Relaxed structures from a DFT study of Ru on B's site in BN (F-43m)

They can include metastable forms and reference structures, such as a clean host or a free molecule. Learned potentials proposed many of the starting structures, and made any amorphous part.

A periodic cell (B139N140Ru, charge -1, atomic moments summing to 1.6 μB), relaxed in r2SCAN:
280
Lattice="0 -10.829 -7.2194 10.829 7.2194 0 7.2194 0 10.829" pbc="T T T"
N 2.745 -8.088 -6.314
N 1.059 -9.769 -6.162
N 9.722 -4.718 -6.092
B 3.62 -9.02 -5.406
B 1.814 -7.209 -5.41
B 5.413 -7.224 -5.41
B 7.202 -5.426 -5.397
B 8.985 -3.642 -5.374
B 10.849 -1.775 -5.388
N 2.741 -9.924 -4.476
N 0.905 -8.085 -4.479
N 4.517 -8.122 -4.505
N 2.715 -6.312 -4.513
N 6.306 -6.326 -4.502
N 4.518 -4.514 -4.516
N 8.069 -4.52 -4.459
N 6.317 -2.707 -4.514
N 9.925 -2.71 -4.504
B 1.809 -9.015 -3.599
B 3.61 -7.219 -3.609
B 7.214 -7.227 -3.601
B 1.81 -5.416 -3.614
B 5.411 -5.417 -3.606
B 9.01 -5.429 -3.59
B 3.619 -3.615 -3.617
B 7.201 -3.614 -3.592
B 10.824 -3.611 -3.611
B 9.025 -1.808 -3.611
B 10.83 0.016 -3.598
N 2.707 -8.115 -2.702
N 6.315 -8.126 -2.702
N 4.511 -6.319 -2.709
N 8.114 -6.327 -2.693
N 2.718 -4.523 -2.716
N 6.305 -4.512 -2.697
N 9.921 -4.516 -2.702
N 4.526 -2.716 -2.717
N 8.117 -2.706 -2.702
N 11.727 -2.704 -2.708
N 6.32 -0.904 -2.711
N 9.923 -0.898 -2.705
N 8.121 0.902 -2.708
N 11.731 0.914 -2.7
B 3.606 -9.02 -1.807
B 5.412 -7.216 -1.808
B 3.614 -5.418 -1.807
B 7.215 -5.412 -1.804
B 10.826 -5.417 -1.803
B 1.822 -3.628 -1.815
B 5.415 -3.615 -1.802
B 9.021 -3.61 -1.805
B 12.626 -3.608 -1.811
B 3.63 -1.82 -1.819
B 7.22 -1.805 -1.805
B 10.825 -1.802 -1.808
B 5.417 -0.004 -1.808
B 9.023 0.001 -1.805
B 12.631 0.007 -1.804
B 7.221 1.803 -1.805
B 10.829 1.811 -1.802
N 1.128 -1.108 -1.104
N 4.503 -8.112 -0.913
N 8.122 -8.124 -0.902
N 2.703 -6.311 -0.904
N 6.317 -6.307 -0.914
N 9.925 -6.32 -0.899
N 4.522 -4.524 -0.902
N 8.121 -4.511 -0.901
N 11.729 -4.512 -0.903
N 2.761 -2.761 -0.91
N 6.318 -2.708 -0.901
N 9.925 -2.705 -0.903
N 13.52 -2.704 -0.916
N 4.518 -0.909 -0.906
N 8.12 -0.901 -0.9
N 11.725 -0.897 -0.905
N 6.317 0.899 -0.903
N 9.923 0.905 -0.901
N 8.118 2.704 -0.901
N 11.733 2.708 -0.904
N 9.933 4.511 -0.894
B 5.404 -9.007 -0.018
B 3.602 -7.21 -0.005
B 7.215 -7.202 -0.019
B 5.417 -5.414 -0.005
B 9.024 -5.414 0
B 12.633 -5.414 0.001
B 3.628 -3.628 -0.004
B 7.22 -3.61 0
B 10.828 -3.609 -0.002
B 14.419 -3.603 -0.02
B 1.846 -1.846 -0.032
B 5.415 -1.808 0
B 9.023 -1.804 -0.001
B 12.625 -1.799 -0.007
B 3.609 -0.005 -0.002
B 7.217 -0.002 0.001
B 10.824 0.004 -0.001
B 5.408 1.796 0.001
B 9.021 1.805 0.003
B 12.631 1.81 0
B 7.2 3.589 0.007
B 10.831 3.613 0.006
B 8.978 5.368 0.052
N 6.309 -8.069 0.849
N 4.502 -6.303 0.894
N 8.124 -6.312 0.898
N 11.731 -6.318 0.901
N 2.706 -4.512 0.903
N 6.318 -4.511 0.901
N 9.928 -4.51 0.901
N 13.533 -4.511 0.899
N 4.517 -2.712 0.904
N 8.122 -2.707 0.903
N 11.729 -2.704 0.898
N 15.292 -2.694 0.853
N 2.716 -0.905 0.9
N 6.317 -0.905 0.904
N 9.924 -0.901 0.902
N 13.52 -0.89 0.892
N 4.511 0.898 0.906
N 8.118 0.899 0.905
N 11.723 0.907 0.901
N 6.303 2.691 0.906
N 9.919 2.704 0.908
N 8.071 4.461 0.916
N 11.728 4.503 0.903
B 7.189 -8.983 1.766
B 5.4 -7.2 1.79
B 9.022 -7.22 1.805
B 7.219 -5.415 1.802
B 10.831 -5.414 1.803
B 5.415 -3.609 1.805
B 9.025 -3.61 1.803
B 12.635 -3.607 1.801
B 16.198 -3.558 1.759
B 3.608 -1.805 1.802
B 7.219 -1.806 1.806
B 10.828 -1.804 1.802
B 14.418 -1.785 1.792
B 1.832 0.02 1.834
B 5.412 -0.004 1.808
B 9.022 -0.001 1.806
B 12.624 0.01 1.801
B 7.212 1.795 1.81
B 10.823 1.807 1.808
B 14.43 1.813 1.802
B 9.011 3.588 1.825
B 12.626 3.612 1.803
B 10.794 5.374 1.849
N 6.115 -9.701 2.505
N 8.12 -8.113 2.705
N 6.313 -6.311 2.701
N 9.932 -6.314 2.703
N 4.509 -4.509 2.706
N 8.124 -4.512 2.705
N 11.735 -4.511 2.703
N 15.342 -4.504 2.714
N 6.319 -2.709 2.708
N 9.928 -2.708 2.705
N 13.533 -2.702 2.7
N 4.515 -0.906 2.712
N 8.122 -0.905 2.708
N 11.729 -0.9 2.704
N 15.287 -0.846 2.697
N 6.314 0.896 2.713
N 9.923 0.899 2.71
N 13.518 0.919 2.705
N 8.111 2.69 2.719
N 11.724 2.706 2.713
N 13.533 4.513 2.708
N 11.725 6.316 2.717
N 9.916 4.457 2.764
B 9.054 -8.996 3.629
B 7.218 -7.22 3.604
B 10.845 -7.207 3.61
B 5.412 -5.413 3.606
B 9.027 -5.418 3.605
B 12.641 -5.412 3.609
B 7.221 -3.612 3.608
B 10.834 -3.611 3.604
B 14.443 -3.604 3.611
B 5.415 -1.807 3.611
B 9.026 -1.807 3.609
B 12.636 -1.802 3.604
B 16.204 -1.761 3.575
B 3.622 0.001 3.626
B 7.218 -0.005 3.614
B 10.829 -0.001 3.609
B 14.418 0.024 3.6
B 5.416 1.802 3.617
B 9.02 1.794 3.619
B 12.625 1.812 3.609
B 10.82 3.589 3.634
B 14.435 3.612 3.609
B 12.627 5.416 3.611
N 8.126 -6.318 4.508
N 11.744 -6.31 4.512
N 6.317 -4.512 4.509
N 9.932 -4.515 4.505
N 13.538 -4.513 4.513
N 4.511 -2.708 4.512
N 8.125 -2.711 4.509
N 11.736 -2.709 4.504
N 15.332 -2.707 4.508
N 6.318 -0.906 4.515
N 9.929 -0.906 4.509
N 13.535 -0.897 4.505
N 17.145 -0.891 4.506
N 4.52 0.902 4.524
N 8.12 0.894 4.517
N 11.731 0.901 4.511
N 15.336 0.911 4.51
N 9.924 2.689 4.529
N 13.534 2.71 4.513
N 11.73 4.507 4.521
N 13.536 6.315 4.516
B 7.221 -5.421 5.406
B 10.837 -5.413 5.411
B 5.415 -3.609 5.413
B 9.03 -3.617 5.405
B 12.64 -3.61 5.411
B 7.222 -1.809 5.415
B 10.839 -1.809 5.404
B 14.441 -1.807 5.406
B 5.418 -0.001 5.421
B 9.027 -0.006 5.417
B 12.641 -0.001 5.406
B 16.245 0.002 5.408
B 7.22 1.801 5.42
B 10.828 1.796 5.422
B 14.439 1.809 5.414
B 9.022 3.6 5.423
B 12.634 3.61 5.418
B 14.439 5.414 5.416
N 8.125 -4.526 6.301
N 6.318 -2.711 6.314
N 9.939 -2.718 6.3
N 8.128 -0.91 6.314
N 11.749 -0.905 6.298
N 15.342 -0.902 6.313
N 6.316 0.904 6.318
N 9.932 0.895 6.316
N 13.539 0.904 6.314
N 17.144 0.907 6.317
N 11.733 2.705 6.32
N 15.342 2.711 6.318
N 13.538 4.513 6.321
N 15.339 6.316 6.317
B 7.227 -3.63 7.199
B 9.044 -1.819 7.199
B 12.642 -1.808 7.21
B 7.226 0.001 7.223
B 10.853 -0.01 7.199
B 14.442 -0.001 7.215
B 9.023 1.797 7.221
B 12.638 1.804 7.22
B 16.244 1.806 7.219
B 10.828 3.605 7.222
B 14.442 3.612 7.222
B 16.249 5.418 7.224
N 8.135 -2.758 8.071
N 6.326 -0.896 8.123
N 9.983 -0.913 8.068
N 8.123 0.898 8.113
N 11.741 0.901 8.117
N 9.927 2.703 8.123
N 13.54 2.708 8.123
N 17.146 2.706 8.12
N 15.345 4.515 8.125
B 7.271 -1.852 8.979
B 9.068 -0.035 8.986
B 10.831 1.798 9.025
B 12.635 3.61 9.024
B 16.248 3.614 9.029
B 14.444 5.419 9.028
N 9.938 0.896 9.925
N 11.736 2.707 9.925
N 13.536 4.51 9.926
Ru 18.017 7.189 10.798

A periodic cell (B139N140Ru, charge +1), relaxed in r2SCAN:
280
Lattice="0 -10.829 -7.2194 10.829 7.2194 0 7.2194 0 10.829" pbc="T T T"
N 2.744 -8.087 -6.311
N 1.064 -9.765 -6.155
N 9.764 -4.673 -6.156
B 3.631 -9.016 -5.403
B 1.816 -7.198 -5.406
B 5.416 -7.22 -5.412
B 7.2 -5.424 -5.404
B 8.967 -3.621 -5.357
B 10.841 -1.746 -5.357
N 2.742 -9.921 -4.475
N 0.908 -8.085 -4.477
N 4.52 -8.119 -4.505
N 2.714 -6.309 -4.509
N 6.312 -6.321 -4.505
N 4.517 -4.51 -4.513
N 8.088 -4.518 -4.476
N 6.317 -2.705 -4.513
N 9.928 -2.708 -4.509
B 1.813 -9.013 -3.588
B 3.613 -7.216 -3.606
B 7.218 -7.224 -3.603
B 1.807 -5.413 -3.61
B 5.412 -5.414 -3.606
B 9.014 -5.425 -3.587
B 3.616 -3.611 -3.614
B 7.202 -3.607 -3.591
B 10.827 -3.609 -3.601
B 9.019 -1.798 -3.602
B 10.827 0.021 -3.59
N 2.71 -8.115 -2.699
N 6.319 -8.123 -2.703
N 4.513 -6.316 -2.706
N 8.119 -6.322 -2.697
N 2.714 -4.517 -2.711
N 6.311 -4.51 -2.7
N 9.924 -4.514 -2.704
N 4.522 -2.711 -2.712
N 8.12 -2.705 -2.703
N 11.729 -2.704 -2.708
N 6.318 -0.902 -2.708
N 9.924 -0.898 -2.704
N 8.12 0.902 -2.708
N 11.731 0.914 -2.698
B 3.609 -9.022 -1.803
B 5.415 -7.216 -1.807
B 3.613 -5.417 -1.804
B 7.218 -5.411 -1.802
B 10.829 -5.416 -1.801
B 1.815 -3.63 -1.814
B 5.417 -3.611 -1.8
B 9.023 -3.607 -1.8
B 12.629 -3.61 -1.806
B 3.632 -1.815 -1.815
B 7.22 -1.802 -1.801
B 10.825 -1.802 -1.802
B 5.419 0 -1.806
B 9.02 0.001 -1.802
B 12.632 0.006 -1.799
B 7.218 1.802 -1.806
B 10.826 1.808 -1.8
N 1.063 -1.064 -1.063
N 4.508 -8.115 -0.907
N 8.124 -8.123 -0.901
N 2.706 -6.312 -0.9
N 6.319 -6.31 -0.908
N 9.927 -6.318 -0.901
N 4.519 -4.518 -0.901
N 8.123 -4.51 -0.901
N 11.73 -4.512 -0.903
N 2.742 -2.742 -0.908
N 6.318 -2.706 -0.9
N 9.926 -2.705 -0.902
N 13.526 -2.706 -0.912
N 4.515 -0.905 -0.903
N 8.12 -0.901 -0.9
N 11.727 -0.899 -0.903
N 6.317 0.901 -0.902
N 9.923 0.904 -0.901
N 8.118 2.703 -0.903
N 11.732 2.71 -0.901
N 9.927 4.509 -0.9
B 5.405 -9.014 -0.019
B 3.605 -7.213 -0.001
B 7.222 -7.202 -0.016
B 5.418 -5.412 -0.001
B 9.027 -5.411 0
B 12.631 -5.416 -0.001
B 3.627 -3.626 0.003
B 7.221 -3.608 0.002
B 10.828 -3.608 0
B 14.418 -3.61 -0.02
B 1.862 -1.862 -0.012
B 5.419 -1.806 0.003
B 9.023 -1.804 0.002
B 12.626 -1.802 -0.004
Ru -0.001 -0.001 0
B 3.619 -0.002 0.001
B 7.219 -0.001 0.002
B 10.825 0.002 0.001
B 5.413 1.799 -0.001
B 9.02 1.801 0.001
B 12.632 1.805 0.003
B 7.199 3.589 0
B 10.827 3.602 0.003
B 8.965 5.357 0.013
N 6.311 -8.087 0.869
N 4.507 -6.307 0.9
N 8.124 -6.313 0.901
N 11.731 -6.318 0.901
N 2.706 -4.511 0.905
N 6.319 -4.511 0.904
N 9.928 -4.51 0.901
N 13.533 -4.513 0.899
N 4.516 -2.709 0.905
N 8.122 -2.707 0.903
N 11.73 -2.705 0.901
N 15.305 -2.701 0.866
N 2.71 -0.901 0.902
N 6.317 -0.903 0.905
N 9.926 -0.901 0.903
N 13.526 -0.895 0.897
N 4.512 0.9 0.906
N 8.12 0.901 0.905
N 11.727 0.905 0.903
N 6.307 2.696 0.904
N 9.922 2.706 0.906
N 8.085 4.476 0.909
N 11.728 4.511 0.902
B 7.207 -8.967 1.748
B 16.186 -3.597 1.746
B 5.405 -7.197 1.795
B 9.031 -7.212 1.8
B 7.222 -5.41 1.804
B 10.831 -5.412 1.801
B 5.418 -3.61 1.808
B 9.026 -3.608 1.804
B 12.63 -3.609 1.801
B 3.617 -1.811 1.812
B 7.221 -1.806 1.806
B 10.827 -1.804 1.804
B 14.416 -1.793 1.793
B 5.417 -0.004 1.808
B 9.023 -0.002 1.806
B 12.626 0.006 1.804
B 7.215 1.797 1.808
B 10.826 1.803 1.808
B 14.435 1.81 1.807
B 9.012 3.587 1.817
B 12.636 3.604 1.812
B 1.862 0.013 1.864
B 10.814 5.357 1.864
N 6.157 -9.767 2.546
N 8.121 -8.119 2.708
N 6.316 -6.314 2.705
N 9.931 -6.314 2.705
N 4.511 -4.511 2.708
N 8.124 -4.512 2.707
N 11.733 -4.511 2.704
N 15.338 -4.51 2.708
N 6.319 -2.709 2.709
N 9.928 -2.707 2.707
N 13.535 -2.704 2.703
N 4.515 -0.905 2.712
N 8.122 -0.903 2.709
N 11.731 -0.901 2.706
N 15.306 -0.866 2.7
N 6.316 0.898 2.711
N 9.925 0.901 2.709
N 13.526 0.913 2.707
N 8.116 2.697 2.715
N 11.728 2.707 2.711
N 9.919 4.477 2.744
N 13.535 4.512 2.709
N 11.728 6.319 2.711
B 9.083 -8.967 3.622
B 7.22 -7.211 3.608
B 10.85 -7.2 3.608
B 5.413 -5.41 3.61
B 9.027 -5.412 3.606
B 12.637 -5.41 3.607
B 7.221 -3.61 3.609
B 10.831 -3.609 3.606
B 14.431 -3.607 3.608
B 5.418 -1.809 3.612
B 9.026 -1.806 3.608
B 12.632 -1.802 3.607
B 16.186 -1.746 3.595
B 3.629 -0.002 3.631
B 7.22 -0.004 3.612
B 10.829 0 3.61
B 14.42 0.021 3.608
B 5.42 1.803 3.616
B 9.024 1.797 3.616
B 12.63 1.808 3.612
B 10.828 3.591 3.631
B 14.439 3.608 3.612
B 12.637 5.409 3.619
N 8.125 -6.318 4.51
N 11.743 -6.308 4.512
N 6.317 -4.513 4.511
N 9.93 -4.513 4.508
N 13.539 -4.511 4.513
N 4.511 -2.709 4.512
N 8.124 -2.709 4.511
N 11.735 -2.707 4.508
N 15.339 -2.708 4.509
N 6.318 -0.906 4.514
N 9.928 -0.904 4.511
N 13.536 -0.899 4.509
N 17.148 -0.899 4.509
N 4.521 0.902 4.524
N 8.122 0.898 4.515
N 11.732 0.903 4.513
N 15.339 0.907 4.513
N 9.926 2.696 4.523
N 13.535 2.709 4.514
N 11.732 4.51 4.517
N 13.537 6.315 4.516
B 7.219 -5.416 5.41
B 10.835 -5.409 5.413
B 5.413 -3.611 5.412
B 9.027 -3.614 5.407
B 12.634 -3.607 5.413
B 7.221 -1.809 5.411
B 10.835 -1.806 5.407
B 14.433 -1.798 5.417
B 5.419 -0.003 5.418
B 9.027 -0.003 5.413
B 12.638 0.002 5.41
B 16.238 0.009 5.418
B 7.222 1.803 5.415
B 10.831 1.8 5.418
B 14.438 1.808 5.416
B 9.026 3.605 5.42
B 12.635 3.609 5.418
B 14.438 5.41 5.415
N 8.123 -4.522 6.306
N 6.316 -2.711 6.313
N 9.934 -2.713 6.307
N 8.125 -0.907 6.316
N 11.742 -0.903 6.307
N 15.341 -0.901 6.316
N 6.318 0.903 6.32
N 9.93 0.899 6.317
N 13.538 0.904 6.316
N 17.144 0.906 6.318
N 11.733 2.706 6.319
N 15.34 2.708 6.317
N 13.536 4.511 6.318
N 15.339 6.315 6.315
B 7.219 -3.63 7.199
B 9.037 -1.817 7.197
B 12.639 -1.803 7.215
B 7.222 -0.002 7.212
B 10.85 -0.002 7.201
B 14.437 0.002 7.22
B 9.031 1.807 7.214
B 12.638 1.806 7.219
B 16.239 1.805 7.219
B 10.832 3.61 7.218
B 14.437 3.608 7.218
B 16.239 5.408 7.212
N 8.129 -2.744 8.086
N 6.319 -0.902 8.119
N 9.963 -0.911 8.087
N 8.121 0.899 8.121
N 11.736 0.903 8.12
N 9.928 2.706 8.122
N 13.538 2.707 8.121
N 17.143 2.705 8.12
N 15.341 4.512 8.122
B 7.232 -1.864 8.967
B 9.083 -0.015 8.968
B 10.838 1.808 9.019
B 12.635 3.609 9.02
B 16.237 3.602 9.02
B 14.431 5.41 9.018
N 9.93 0.9 9.929
N 11.735 2.708 9.925
N 13.534 4.51 9.924

A periodic cell (B139N140Ru, charge -2, atomic moments summing to 2.3 μB), relaxed in r2SCAN:
280
Lattice="0 -10.829 -7.2194 10.829 7.2194 0 7.2194 0 10.829" pbc="T T T"
N 2.763 -8.07 -6.309
N 1.116 -9.714 -6.105
N 9.714 -4.725 -6.105
B 3.623 -9.015 -5.399
B 1.82 -7.206 -5.405
B 5.416 -7.221 -5.407
B 7.208 -5.426 -5.401
B 8.998 -3.645 -5.388
B 10.866 -1.776 -5.389
N 2.759 -9.919 -4.456
N 0.91 -8.066 -4.461
N 4.523 -8.117 -4.499
N 2.72 -6.306 -4.508
N 6.309 -6.325 -4.5
N 4.521 -4.512 -4.515
N 8.07 -4.52 -4.459
N 6.319 -2.707 -4.515
N 9.928 -2.708 -4.501
B 1.814 -9.009 -3.597
B 3.615 -7.215 -3.605
B 7.216 -7.226 -3.599
B 1.813 -5.413 -3.612
B 5.415 -5.416 -3.605
B 9.011 -5.427 -3.594
B 3.62 -3.613 -3.616
B 7.204 -3.615 -3.594
B 10.825 -3.609 -3.615
B 9.03 -1.809 -3.614
B 10.836 0.022 -3.593
N 2.711 -8.109 -2.696
N 6.318 -8.124 -2.699
N 4.514 -6.315 -2.705
N 8.115 -6.327 -2.692
N 2.72 -4.52 -2.715
N 6.306 -4.511 -2.696
N 9.921 -4.516 -2.701
N 4.528 -2.715 -2.717
N 8.118 -2.705 -2.702
N 11.728 -2.7 -2.707
N 6.321 -0.904 -2.711
N 9.924 -0.895 -2.703
N 8.121 0.9 -2.709
N 11.732 0.921 -2.694
B 3.608 -9.017 -1.804
B 5.414 -7.215 -1.805
B 3.614 -5.415 -1.806
B 7.216 -5.412 -1.804
B 10.825 -5.416 -1.804
B 1.818 -3.621 -1.817
B 5.415 -3.614 -1.803
B 9.023 -3.61 -1.807
B 12.626 -3.605 -1.813
B 3.626 -1.819 -1.818
B 7.221 -1.805 -1.806
B 10.826 -1.8 -1.81
B 5.415 -0.004 -1.807
B 9.023 0.002 -1.805
B 12.633 0.012 -1.802
B 7.22 1.803 -1.805
B 10.83 1.816 -1.8
N 1.114 -1.115 -1.114
N 4.504 -8.11 -0.91
N 8.122 -8.124 -0.9
N 2.705 -6.308 -0.902
N 6.318 -6.305 -0.913
N 9.925 -6.321 -0.899
N 4.524 -4.523 -0.901
N 8.121 -4.51 -0.901
N 11.727 -4.512 -0.903
N 2.761 -2.759 -0.91
N 6.319 -2.708 -0.901
N 9.925 -2.704 -0.903
N 13.519 -2.702 -0.918
N 4.519 -0.909 -0.906
N 8.12 -0.901 -0.9
N 11.725 -0.894 -0.905
N 6.316 0.898 -0.902
N 9.923 0.906 -0.901
N 8.116 2.7 -0.902
N 11.733 2.71 -0.902
N 9.927 4.5 -0.9
B 5.403 -9.011 -0.012
B 3.603 -7.209 -0.004
B 7.214 -7.204 -0.015
B 5.417 -5.414 -0.004
B 9.024 -5.416 0.001
B 12.632 -5.414 0
B 3.625 -3.624 -0.006
B 7.22 -3.61 0
B 10.828 -3.608 -0.003
B 14.419 -3.601 -0.02
B 1.831 -1.831 -0.036
B 5.413 -1.807 0
B 9.024 -1.804 -0.001
B 12.626 -1.797 -0.009
B 3.605 -0.004 0.001
B 7.216 -0.001 0.002
B 10.824 0.006 -0.002
B 5.406 1.797 0.004
B 9.02 1.807 0.003
B 12.63 1.814 -0.001
B 7.2 3.59 0.008
B 10.826 3.617 0.002
B 8.996 5.387 0.037
N 15.286 -2.698 0.848
N 6.309 -8.069 0.851
N 4.503 -6.301 0.895
N 8.124 -6.312 0.899
N 11.73 -6.319 0.901
N 2.705 -4.51 0.903
N 6.319 -4.51 0.902
N 9.928 -4.509 0.9
N 13.529 -4.511 0.896
N 4.518 -2.711 0.904
N 8.123 -2.707 0.903
N 11.728 -2.703 0.898
N 2.718 -0.901 0.902
N 6.317 -0.904 0.905
N 9.924 -0.901 0.903
N 13.52 -0.889 0.891
N 4.513 0.899 0.909
N 8.117 0.899 0.906
N 11.723 0.909 0.901
N 6.302 2.69 0.907
N 9.917 2.704 0.909
N 8.067 4.458 0.912
N 11.725 4.503 0.901
B 7.184 -8.998 1.778
B 5.402 -7.203 1.791
B 9.02 -7.224 1.811
B 7.219 -5.416 1.803
B 10.831 -5.415 1.804
B 5.414 -3.608 1.804
B 9.026 -3.611 1.804
B 12.636 -3.607 1.8
B 16.216 -3.573 1.776
B 3.606 -1.799 1.801
B 7.219 -1.806 1.806
B 10.829 -1.803 1.802
B 14.424 -1.789 1.788
B 1.831 0.036 1.833
B 5.41 -0.003 1.81
B 9.022 0 1.807
B 12.625 0.011 1.799
B 7.211 1.797 1.812
B 10.822 1.81 1.806
B 14.429 1.814 1.801
B 9.008 3.595 1.821
B 12.622 3.617 1.8
B 10.79 5.388 1.834
N 6.105 -9.714 2.493
N 8.121 -8.111 2.708
N 6.313 -6.31 2.701
N 9.934 -6.312 2.704
N 4.508 -4.508 2.705
N 8.125 -4.512 2.705
N 11.735 -4.51 2.703
N 15.329 -4.509 2.707
N 6.32 -2.709 2.708
N 9.929 -2.707 2.705
N 13.533 -2.701 2.698
N 4.517 -0.905 2.715
N 8.122 -0.905 2.709
N 11.729 -0.899 2.703
N 15.288 -0.847 2.695
N 6.315 0.896 2.715
N 9.923 0.9 2.711
N 13.518 0.92 2.704
N 8.111 2.69 2.72
N 11.723 2.707 2.712
N 13.532 4.515 2.707
N 11.726 6.32 2.72
N 9.915 4.459 2.763
B 9.053 -8.999 3.646
B 7.221 -7.225 3.606
B 10.851 -7.203 3.616
B 5.413 -5.414 3.605
B 9.029 -5.419 3.607
B 12.645 -5.41 3.61
B 7.221 -3.613 3.609
B 10.835 -3.611 3.605
B 14.447 -3.607 3.606
B 5.415 -1.806 3.611
B 9.026 -1.808 3.61
B 12.639 -1.803 3.602
B 16.217 -1.775 3.57
B 3.626 0.006 3.631
B 7.218 -0.005 3.616
B 10.829 0 3.609
B 14.422 0.022 3.598
B 5.418 1.804 3.621
B 9.019 1.796 3.62
B 12.624 1.813 3.607
B 10.817 3.592 3.631
B 14.433 3.614 3.607
B 12.625 5.422 3.609
N 8.129 -6.316 4.509
N 11.75 -6.304 4.513
N 6.317 -4.513 4.508
N 9.935 -4.515 4.506
N 13.539 -4.512 4.513
N 4.51 -2.708 4.51
N 8.126 -2.712 4.509
N 11.738 -2.709 4.503
N 15.332 -2.708 4.505
N 6.319 -0.907 4.515
N 9.93 -0.907 4.509
N 13.536 -0.897 4.503
N 17.149 -0.889 4.507
N 4.525 0.903 4.531
N 8.12 0.894 4.518
N 11.731 0.902 4.511
N 15.337 0.911 4.509
N 9.924 2.689 4.53
N 13.533 2.71 4.513
N 11.729 4.508 4.521
N 13.537 6.317 4.518
B 7.224 -5.423 5.406
B 10.841 -5.411 5.413
B 5.415 -3.609 5.412
B 9.032 -3.618 5.406
B 12.643 -3.61 5.41
B 7.223 -1.809 5.417
B 10.84 -1.81 5.405
B 14.446 -1.81 5.402
B 5.419 0.001 5.426
B 9.026 -0.008 5.42
B 12.642 -0.003 5.405
B 16.251 -0.001 5.405
B 7.219 1.801 5.424
B 10.827 1.795 5.423
B 14.44 1.808 5.412
B 9.021 3.6 5.424
B 12.632 3.611 5.417
B 14.438 5.415 5.415
N 8.127 -4.528 6.299
N 6.318 -2.713 6.31
N 9.94 -2.718 6.3
N 8.128 -0.912 6.313
N 11.749 -0.905 6.298
N 15.344 -0.903 6.312
N 6.317 0.904 6.32
N 9.932 0.893 6.317
N 13.539 0.903 6.313
N 17.146 0.908 6.318
N 11.732 2.704 6.32
N 15.341 2.71 6.316
N 13.536 4.512 6.32
N 15.337 6.316 6.313
B 7.228 -3.629 7.199
B 9.04 -1.821 7.204
B 12.644 -1.808 7.209
B 7.222 -0.004 7.227
B 10.851 -0.012 7.202
B 14.443 -0.003 7.213
B 9.02 1.793 7.226
B 12.637 1.803 7.221
B 16.245 1.806 7.218
B 10.826 3.603 7.224
B 14.442 3.613 7.223
B 16.25 5.42 7.222
N 8.131 -2.762 8.067
N 6.32 -0.902 8.11
N 9.983 -0.915 8.069
N 8.121 0.896 8.112
N 11.74 0.9 8.118
N 9.926 2.702 8.124
N 13.539 2.707 8.121
N 17.145 2.704 8.117
N 15.343 4.514 8.123
B 7.256 -1.833 8.997
B 9.054 -0.04 8.998
B 10.828 1.796 9.031
B 12.635 3.608 9.025
B 16.249 3.612 9.03
B 14.441 5.421 9.029
N 9.94 0.897 9.93
N 11.738 2.708 9.926
N 13.533 4.508 9.925
Ru 18.046 7.219 10.827
